Relaxed structures: Mg2SiO4

In Mg2SiO4, one Mg atom in 16 (site 2 of 3) was replaced by Fe or Te. All runs used one cell of 56 atoms, in which the atoms and the lattice relaxed.

Mg2SiO4 (Imma), relaxed in r2SCAN+rVV10:
{"group": "Imma", "cell": {"a": 5.69, "b": 11.419, "c": 8.224}, "sites": [["Mg", "4a", 0, 0, 0], ["Mg", "4e", 0, 0.25, 0.9713], ["Mg", "8g", 0.25, 0.1276, 0.25], ["O", "4e", 0, 0.25, 0.218], ["O", "4e", 0, 0.25, 0.7178], ["O", "8h", 0, 0.0095, 0.745], ["O", "16j", 0.2393, 0.1227, 0.5073], ["Si", "8h", 0, 0.1198, 0.6171]]}

Fe substituting for Mg (site 2 of 3) in Mg2SiO4 (Imma), 1 in 16, spin-polarized, relaxed in HSE06:
{"group": "C2", "cell": {"a": 12.784, "b": 8.255, "c": 11.448, "beta": 116.6}, "sites": [["Fe", "2a", 0, 0.2792, 0], ["Mg", "2b", 0, 0.2792, 0.5], ["Mg", "4c", 0.0005, 0.7208, 0.75], ["Mg", "4c", 0.1223, 0.0003, 0.4363], ["Mg", "4c", 0.1227, 0.9996, 0.6858], ["Mg", "4c", 0.1232, 0.0004, 0.1878], ["Mg", "4c", 0.1236, 0.9997, 0.9359], ["Mg", "4c", 0.248, 0.2505, 0.1244], ["Mg", "4c", 0.2497, 0.75, 0.3753], ["O", "2a", 0, 0.0345, 0], ["O", "2a", 0, 0.5356, 0], ["O", "2b", 0, 0.0326, 0.5], ["O", "2b", 0, 0.5341, 0.5], ["O", "4c", 0.0003, 0.9667, 0.7501], ["O", "4c", 0.0003, 0.4659, 0.7498], ["O", "4c", 0.1271, 0.2579, 0.4345], ["O", "4c", 0.1273, 0.743, 0.4446], ["O", "4c", 0.1273, 0.7426, 0.683], ["O", "4c", 0.1274, 0.743, 0.9443], ["O", "4c", 0.1274, 0.7434, 0.1828], ["O", "4c", 0.1276, 0.2577, 0.6928], ["O", "4c", 0.1299, 0.2547, 0.1999], ["O", "4c", 0.1305, 0.2545, 0.9303], ["O", "4c", 0.239, 0.5046, 0.12], ["O", "4c", 0.2397, 0.495, 0.3706], ["O", "4c", 0.2398, 0.5056, 0.6194], ["O", "4c", 0.2404, 0.495, 0.8694], ["Si", "4c", 0.1302, 0.6338, 0.5652], ["Si", "4c", 0.1303, 0.3667, 0.3171], ["Si", "4c", 0.1306, 0.6346, 0.0652], ["Si", "4c", 0.1308, 0.3666, 0.8134]]}

Fe substituting for Mg (site 2 of 3) in Mg2SiO4 (Imma), 1 in 16, spin-polarized, relaxed in PBEsol:
{"group": "C2", "cell": {"a": 12.808, "b": 8.259, "c": 11.485, "beta": 116.65}, "sites": [["Fe", "2a", 0, 0.2764, 0], ["Mg", "2b", 0, 0.2798, 0.5], ["Mg", "4c", 0.0009, 0.7203, 0.7502], ["Mg", "4c", 0.1222, 0.0004, 0.4363], ["Mg", "4c", 0.1227, 0.9996, 0.6859], ["Mg", "4c", 0.1233, 0.0005, 0.1882], ["Mg", "4c", 0.1239, 0.9998, 0.9357], ["Mg", "4c", 0.2467, 0.2512, 0.1238], ["Mg", "4c", 0.2495, 0.7499, 0.3751], ["O", "2a", 0, 0.0357, 0], ["O", "2a", 0, 0.5325, 0], ["O", "2b", 0, 0.0324, 0.5], ["O", "2b", 0, 0.5334, 0.5], ["O", "4c", 0.0003, 0.9668, 0.7503], ["O", "4c", 0.0005, 0.4675, 0.7493], ["O", "4c", 0.1269, 0.7435, 0.1827], ["O", "4c", 0.127, 0.2575, 0.4349], ["O", "4c", 0.1272, 0.7436, 0.4442], ["O", "4c", 0.1275, 0.7431, 0.9441], ["O", "4c", 0.1277, 0.2574, 0.6924], ["O", "4c", 0.1278, 0.7432, 0.6837], ["O", "4c", 0.1288, 0.2544, 0.1992], ["O", "4c", 0.1297, 0.2542, 0.93], ["O", "4c", 0.2399, 0.5039, 0.1206], ["O", "4c", 0.2401, 0.4958, 0.3708], ["O", "4c", 0.2405, 0.5049, 0.6197], ["O", "4c", 0.2413, 0.4958, 0.8699], ["Si", "4c", 0.1301, 0.3669, 0.3173], ["Si", "4c", 0.1306, 0.6341, 0.5654], ["Si", "4c", 0.1307, 0.6338, 0.0652], ["Si", "4c", 0.1311, 0.3668, 0.8133]]}

Fe substituting for Mg (site 2 of 3) in Mg2SiO4 (Imma), 1 in 16, spin-polarized, relaxed in r2SCAN:
{"group": "C2", "cell": {"a": 12.788, "b": 8.242, "c": 11.457, "beta": 116.61}, "sites": [["Fe", "2a", 0, 0.2781, 0], ["Mg", "2b", 0, 0.279, 0.5], ["Mg", "4c", 0.0006, 0.7209, 0.75], ["Mg", "4c", 0.1223, 0.0003, 0.4363], ["Mg", "4c", 0.1227, 0.9996, 0.6858], ["Mg", "4c", 0.1233, 0.0005, 0.188], ["Mg", "4c", 0.1238, 0.9998, 0.9358], ["Mg", "4c", 0.2475, 0.2507, 0.1242], ["Mg", "4c", 0.2497, 0.75, 0.3753], ["O", "2a", 0, 0.0346, 0], ["O", "2a", 0, 0.5342, 0], ["O", "2b", 0, 0.0319, 0.5], ["O", "2b", 0, 0.5334, 0.5], ["O", "4c", 0.0003, 0.9673, 0.7502], ["O", "4c", 0.0004, 0.4668, 0.7496], ["O", "4c", 0.127, 0.2579, 0.4347], ["O", "4c", 0.1272, 0.7433, 0.1827], ["O", "4c", 0.1272, 0.743, 0.4445], ["O", "4c", 0.1273, 0.7429, 0.9442], ["O", "4c", 0.1274, 0.7426, 0.6832], ["O", "4c", 0.1276, 0.2578, 0.6926], ["O", "4c", 0.1296, 0.2545, 0.2], ["O", "4c", 0.1303, 0.2543, 0.93], ["O", "4c", 0.2393, 0.5042, 0.1202], ["O", "4c", 0.2399, 0.4954, 0.3707], ["O", "4c", 0.2401, 0.5053, 0.6195], ["O", "4c", 0.2407, 0.4953, 0.8696], ["Si", "4c", 0.1302, 0.3669, 0.3172], ["Si", "4c", 0.1303, 0.6337, 0.5652], ["Si", "4c", 0.1306, 0.6341, 0.0652], ["Si", "4c", 0.1308, 0.3669, 0.8133]]}

Fe substituting for Mg (site 2 of 3) in Mg2SiO4 (Imma), 1 in 16, spin-polarized, relaxed in r2SCAN+rVV10:
{"group": "C2", "cell": {"a": 12.764, "b": 8.219, "c": 11.435, "beta": 116.61}, "sites": [["Fe", "2a", 0, 0.2779, 0], ["Mg", "2b", 0, 0.2788, 0.5], ["Mg", "4c", 0.0006, 0.7211, 0.75], ["Mg", "4c", 0.1222, 0.0004, 0.4363], ["Mg", "4c", 0.1227, 0.9996, 0.6859], ["Mg", "4c", 0.1232, 0.0005, 0.188], ["Mg", "4c", 0.1237, 0.9998, 0.9358], ["Mg", "4c", 0.2475, 0.2507, 0.1242], ["Mg", "4c", 0.2497, 0.75, 0.3752], ["O", "2a", 0, 0.0339, 0], ["O", "2a", 0, 0.5336, 0], ["O", "2b", 0, 0.0314, 0.5], ["O", "2b", 0, 0.5328, 0.5], ["O", "4c", 0.0003, 0.9679, 0.7502], ["O", "4c", 0.0004, 0.4674, 0.7497], ["O", "4c", 0.1269, 0.2578, 0.4348], ["O", "4c", 0.1271, 0.7434, 0.1828], ["O", "4c", 0.1272, 0.7432, 0.4443], ["O", "4c", 0.1273, 0.743, 0.944], ["O", "4c", 0.1274, 0.7427, 0.6833], ["O", "4c", 0.1276, 0.2577, 0.6925], ["O", "4c", 0.1296, 0.2544, 0.1998], ["O", "4c", 0.1303, 0.2542, 0.9301], ["O", "4c", 0.2395, 0.504, 0.1204], ["O", "4c", 0.2401, 0.4957, 0.3708], ["O", "4c", 0.2404, 0.505, 0.6196], ["O", "4c", 0.241, 0.4956, 0.8698], ["Si", "4c", 0.1302, 0.3671, 0.3172], ["Si", "4c", 0.1303, 0.6336, 0.5653], ["Si", "4c", 0.1306, 0.634, 0.0652], ["Si", "4c", 0.1308, 0.367, 0.8133]]}

Te substituting for Mg (site 2 of 3) in Mg2SiO4 (Imma), 1 in 16, relaxed in HSE06:
{"group": "C2", "cell": {"a": 12.954, "b": 8.323, "c": 11.685, "beta": 117.94}, "sites": [["Mg", "2b", 0, 0.2795, 0.5], ["Mg", "4c", 0.0024, 0.7199, 0.7492], ["Mg", "4c", 0.1209, 0.0002, 0.4369], ["Mg", "4c", 0.1251, 0.9966, 0.1932], ["Mg", "4c", 0.1258, 0.9993, 0.6867], ["Mg", "4c", 0.1288, 0.9978, 0.9335], ["Mg", "4c", 0.2447, 0.2502, 0.1162], ["Mg", "4c", 0.2487, 0.7502, 0.3787], ["O", "2a", 0, 0.0355, 0], ["O", "2a", 0, 0.5615, 0], ["O", "2b", 0, 0.0303, 0.5], ["O", "2b", 0, 0.5396, 0.5], ["O", "4c", 0.0012, 0.9646, 0.7492], ["O", "4c", 0.0067, 0.4609, 0.7511], ["O", "4c", 0.1229, 0.2472, 0.2073], ["O", "4c", 0.1237, 0.7467, 0.9397], ["O", "4c", 0.1251, 0.2572, 0.4356], ["O", "4c", 0.1268, 0.7439, 0.4452], ["O", "4c", 0.1286, 0.2643, 0.6798], ["O", "4c", 0.1313, 0.744, 0.6837], ["O", "4c", 0.1329, 0.7492, 0.1838], ["O", "4c", 0.1601, 0.232, 0.9111], ["O", "4c", 0.2302, 0.4958, 0.119], ["O", "4c", 0.2342, 0.4936, 0.3697], ["O", "4c", 0.2402, 0.5087, 0.6169], ["O", "4c", 0.2439, 0.5008, 0.8665], ["Si", "4c", 0.1252, 0.3664, 0.3205], ["Si", "4c", 0.131, 0.6368, 0.5656], ["Si", "4c", 0.134, 0.6437, 0.0651], ["Si", "4c", 0.1391, 0.3646, 0.8049], ["Te", "2a", 0, 0.2841, 0]]}

Te substituting for Mg (site 2 of 3) in Mg2SiO4 (Imma), 1 in 16, relaxed in PBEsol:
{"group": "C2", "cell": {"a": 12.956, "b": 8.339, "c": 11.701, "beta": 117.76}, "sites": [["Mg", "2b", 0, 0.2803, 0.5], ["Mg", "4c", 0.002, 0.7193, 0.7492], ["Mg", "4c", 0.1209, 0.0003, 0.4368], ["Mg", "4c", 0.1246, 0.9966, 0.1925], ["Mg", "4c", 0.1256, 0.9998, 0.6868], ["Mg", "4c", 0.1282, 0.9975, 0.9339], ["Mg", "4c", 0.2448, 0.2498, 0.1173], ["Mg", "4c", 0.2487, 0.7505, 0.3787], ["O", "2a", 0, 0.0339, 0], ["O", "2a", 0, 0.5605, 0], ["O", "2b", 0, 0.0307, 0.5], ["O", "2b", 0, 0.5379, 0.5], ["O", "4c", 0.0011, 0.965, 0.7492], ["O", "4c", 0.0065, 0.4617, 0.7519], ["O", "4c", 0.1232, 0.747, 0.9388], ["O", "4c", 0.1246, 0.2471, 0.2074], ["O", "4c", 0.1252, 0.2571, 0.4357], ["O", "4c", 0.1268, 0.7442, 0.4449], ["O", "4c", 0.1283, 0.2636, 0.6798], ["O", "4c", 0.1308, 0.7441, 0.6839], ["O", "4c", 0.1327, 0.7491, 0.1843], ["O", "4c", 0.1613, 0.2315, 0.9125], ["O", "4c", 0.2308, 0.4947, 0.1194], ["O", "4c", 0.2353, 0.4948, 0.37], ["O", "4c", 0.2408, 0.5078, 0.6171], ["O", "4c", 0.2444, 0.5014, 0.8668], ["Si", "4c", 0.126, 0.3669, 0.3206], ["Si", "4c", 0.1312, 0.6365, 0.5657], ["Si", "4c", 0.1352, 0.6439, 0.0654], ["Si", "4c", 0.1393, 0.3646, 0.8053], ["Te", "2a", 0, 0.2869, 0]]}

Te substituting for Mg (site 2 of 3) in Mg2SiO4 (Imma), 1 in 16, relaxed in r2SCAN:
{"group": "C2", "cell": {"a": 12.956, "b": 8.318, "c": 11.688, "beta": 117.88}, "sites": [["Mg", "2b", 0, 0.2796, 0.5], ["Mg", "4c", 0.0022, 0.72, 0.7492], ["Mg", "4c", 0.1209, 0.0003, 0.4368], ["Mg", "4c", 0.125, 0.9965, 0.193], ["Mg", "4c", 0.1257, 0.9995, 0.6867], ["Mg", "4c", 0.1287, 0.9977, 0.9336], ["Mg", "4c", 0.2446, 0.2501, 0.1166], ["Mg", "4c", 0.2487, 0.7503, 0.3787], ["O", "2a", 0, 0.0333, 0], ["O", "2a", 0, 0.5613, 0], ["O", "2b", 0, 0.0301, 0.5], ["O", "2b", 0, 0.5386, 0.5], ["O", "4c", 0.0012, 0.9653, 0.7492], ["O", "4c", 0.0064, 0.4616, 0.7513], ["O", "4c", 0.1237, 0.7467, 0.9397], ["O", "4c", 0.1241, 0.2469, 0.2082], ["O", "4c", 0.1251, 0.2574, 0.4357], ["O", "4c", 0.1268, 0.7439, 0.4452], ["O", "4c", 0.1284, 0.2644, 0.6798], ["O", "4c", 0.131, 0.7439, 0.6837], ["O", "4c", 0.1326, 0.7489, 0.184], ["O", "4c", 0.1602, 0.232, 0.9112], ["O", "4c", 0.2304, 0.4956, 0.1192], ["O", "4c", 0.2348, 0.4941, 0.37], ["O", "4c", 0.2404, 0.5084, 0.6169], ["O", "4c", 0.244, 0.5011, 0.8666], ["Si", "4c", 0.1256, 0.3669, 0.3207], ["Si", "4c", 0.131, 0.6365, 0.5656], ["Si", "4c", 0.1342, 0.6436, 0.0652], ["Si", "4c", 0.1389, 0.3649, 0.8049], ["Te", "2a", 0, 0.2845, 0]]}

Te substituting for Mg (site 2 of 3) in Mg2SiO4 (Imma), 1 in 16, relaxed in r2SCAN+rVV10:
{"group": "C2", "cell": {"a": 12.922, "b": 8.296, "c": 11.662, "beta": 117.82}, "sites": [["Mg", "2b", 0, 0.2796, 0.5], ["Mg", "4c", 0.0021, 0.7201, 0.7493], ["Mg", "4c", 0.1209, 0.0004, 0.4369], ["Mg", "4c", 0.1248, 0.9965, 0.1929], ["Mg", "4c", 0.1257, 0.9998, 0.6868], ["Mg", "4c", 0.1286, 0.9976, 0.9338], ["Mg", "4c", 0.2446, 0.25, 0.1169], ["Mg", "4c", 0.2487, 0.7504, 0.3788], ["O", "2a", 0, 0.0325, 0], ["O", "2a", 0, 0.5609, 0], ["O", "2b", 0, 0.0297, 0.5], ["O", "2b", 0, 0.5377, 0.5], ["O", "4c", 0.0012, 0.9659, 0.7492], ["O", "4c", 0.0064, 0.4621, 0.7517], ["O", "4c", 0.1235, 0.7468, 0.9393], ["O", "4c", 0.1246, 0.2468, 0.2082], ["O", "4c", 0.1251, 0.2574, 0.4357], ["O", "4c", 0.1267, 0.7439, 0.445], ["O", "4c", 0.1283, 0.2643, 0.6797], ["O", "4c", 0.1308, 0.7438, 0.6838], ["O", "4c", 0.1325, 0.7489, 0.1843], ["O", "4c", 0.1607, 0.2318, 0.9115], ["O", "4c", 0.2305, 0.4951, 0.1193], ["O", "4c", 0.2352, 0.4946, 0.3701], ["O", "4c", 0.2407, 0.508, 0.6169], ["O", "4c", 0.2443, 0.5014, 0.8666], ["Si", "4c", 0.1258, 0.3671, 0.3207], ["Si", "4c", 0.131, 0.6363, 0.5656], ["Si", "4c", 0.1344, 0.6436, 0.0653], ["Si", "4c", 0.139, 0.365, 0.805], ["Te", "2a", 0, 0.2848, 0]]}
